Relaxed structures: CdAl3

In CdAl3, every Cd atom was replaced by Ag, In or Hg. Each began in the structure of CdAl3, and the atoms and the lattice relaxed within its symmetry.

InAl3 (P-6m2), unstable to distortion according to a learned potential, relaxed in PBEsol (VASP):
{"group": "P-6m2", "cell": {"a": 2.975, "c": 9.793}, "sites": [["Al", "1d", "1/3", "2/3", 0.5], ["Al", "2i", "2/3", "1/3", 0.2707], ["In", "1a", 0, 0, 0]]}

HgAl3 (P-6m2), relaxed in PBEsol (VASP):
{"group": "P-6m2", "cell": {"a": 3.008, "c": 9.178}, "sites": [["Al", "1d", "1/3", "2/3", 0.5], ["Al", "2i", "2/3", "1/3", 0.2599], ["Hg", "1a", 0, 0, 0]]}

InAl3 (P-6m2), held on the lattice of CdAl3, relaxed in PBEsol (VASP):
{"group": "P-6m2", "cell": {"a": 2.923, "c": 9.523}, "sites": [["Al", "1d", "1/3", "2/3", 0.5], ["Al", "2i", "2/3", "1/3", 0.2685], ["In", "1a", 0, 0, 0]]}
